Relaxed structures: Y3RhAl3Sn2

One point defect at a time was put into Y3RhAl3Sn2: Al-on-Y antisite; Y interstitial. The perfect cell has 27 atoms. Its lattice was held, and the atoms relaxed.

Y3RhAl3Sn2 (P31m), relaxed in r2SCAN:
{"group": "P31m", "cell": {"a": 7.22, "c": 4.341}, "sites": [["Al", "3c", 0, 0.2193, 0.4999], ["Rh", "1a", 0, 0, 0.0003], ["Sn", "2b", "1/3", "2/3", 0.5001], ["Y", "3c", 0, 0.6035, 0.9999]]}

Y3RhAl3Sn2 (P31m), relaxed in PBEsol:
{"group": "P31m", "cell": {"a": 7.162, "c": 4.296}, "sites": [["Al", "3c", 0, 0.2213, 0.5], ["Rh", "1a", 0, 0, 0.0002], ["Sn", "2b", "1/3", "2/3", 0.5], ["Y", "3c", 0, 0.6023, 0.9999]]}

A neutral Al-on-Y antisite in Y3RhAl3Sn2 (P31m), 27-atom cell, relaxed in r2SCAN:
27
Lattice="7.2198 0 4.341 -3.6099 6.2526 4.341 -3.6099 -6.2526 4.341" pbc="T T T"
Al -0.79 -1.39 2.174
Al 1.599 -0.011 2.174
Al -0.77 1.334 2.202
Y 1.434 -2.484 4.279
Y -2.912 -0.024 4.298
Y 1.476 2.51 4.298
Rh -3.586 6.211 4.336
Y -2.212 -3.786 4.372
Rh 0.003 -0.006 4.362
Y 4.385 0.023 4.372
Y -2.163 3.747 4.417
Sn 0.078 -4.131 6.538
Sn -3.708 -2.115 6.468
Sn 3.538 -2.133 6.538
Al -0.804 -1.386 6.493
Al 1.602 0.003 6.493
Al -0.778 1.348 6.493
Sn -3.623 2.055 6.525
Sn 3.685 2.153 6.468
Sn 0.031 4.165 6.525
Al 1.259 -2.181 8.671
Rh 0.034 -0.059 8.671
Y -2.872 -0.013 8.689
Y 1.448 2.481 8.689
Al -0.767 1.329 10.849
Al -0.786 -1.38 10.867
Al 1.588 -0.009 10.867

A neutral Al-on-Y antisite in Y3RhAl3Sn2 (P31m), 27-atom cell, relaxed in PBEsol:
27
Lattice="7.1618 0 4.2962 -3.5809 6.2023 4.2962 -3.5809 -6.2023 4.2962" pbc="T T T"
Al -0.798 -1.387 2.153
Al 1.6 -0.003 2.153
Al -0.774 1.341 2.178
Y 1.423 -2.465 4.236
Y -2.194 -3.743 4.324
Y -2.898 -0.022 4.256
Rh 0.001 -0.001 4.311
Y 4.338 0.028 4.324
Y 1.468 2.499 4.256
Rh -3.56 6.166 4.297
Y -2.143 3.712 4.371
Sn -3.672 -2.094 6.409
Al -0.81 -1.382 6.419
Al 1.602 0.011 6.419
Al -0.781 1.352 6.43
Sn 3.649 2.133 6.409
Sn 0.072 -4.1 6.46
Sn 3.515 -2.112 6.46
Sn -3.594 2.04 6.461
Sn 0.031 4.133 6.461
Al 1.28 -2.217 8.576
Rh 0.045 -0.078 8.582
Y -2.847 -0.015 8.6
Y 1.436 2.458 8.6
Al -0.77 1.333 10.736
Al -0.788 -1.378 10.76
Al 1.587 -0.007 10.76
